Ti4GeCSn2 (Pm)

This crystal was built from Si2GeSn (Pm; itself made from Sn by substitution) by replacing 50% of the Ge by C in an ordered pattern, then replacing Si by Ti.

The DFT code relaxed the cell in PBEsol, with the DFT code's soft PAW datasets, plane waves to 420 eV, Gaussian smearing of 0.1 eV. A copy was also relaxed with the machine-learned potential PET-OMat-S.

Computing times, on virtual CPUs of a shared Intel Xeon (Granite Rapids) server
Method | k-points | One run
PBEsol | 6×9×6 | 3.1 min on 1 CPU
PET-OMat-S | n/a | under 1 s on 1 CPU
One run is the wall time to compute the 8-atom cell from scratch, at fixed geometry with those k-points, plus any analysis of its bands, orbitals and charges, which differs between methods.

An atom moved by 2.5 Å as the cell relaxed, so its bonds may not be those that it was built with. The cell's proportions changed by 46% as it relaxed. The density of states is a broadened average over interpolated bands, and can be 20% or more from the value at the Fermi level itself. The formation energy's elemental references include diamond-cubic C.

data_Ti4GeCSn2
_symmetry_space_group_name_H-M 'Pm'
_symmetry_Int_Tables_number 6
_cell_length_a 7.215
_cell_length_b 3.088
_cell_length_c 7.423
_cell_angle_alpha 90
_cell_angle_beta 118.12
_cell_angle_gamma 90
loop_
_atom_site_label
_atom_site_fract_x
_atom_site_fract_y
_atom_site_fract_z
Ti1 0.7734 0 0.5485
Ti2 0.9941 0.5 0.4027
Ti3 0.7254 0.5 0.8833
Ti4 0.4423 0.5 0.2576
C1 0.8899 0 0.8548
Ge1 0.674 0 0.1532
Sn1 0.3727 0 0.5538
Sn2 0.1282 0.5 0.8461

Property | PBEsol | PET-OMat-S
Formation energy (eV/atom) | −0.106 | −0.067
Volume per atom (Å³) | 18.24 | 19.28
Bulk modulus (GPa) | n/a | 8
Density of states at E_F (states/eV per atom) | 0.70 | n/a
Highest phonon at Γ (cm⁻¹) | 606 | 564

It has no band gap in PBEsol, and the states at the Fermi level are mainly Ti d.

At 0 K, PBEsol finds no imaginary vibration at the zone centre.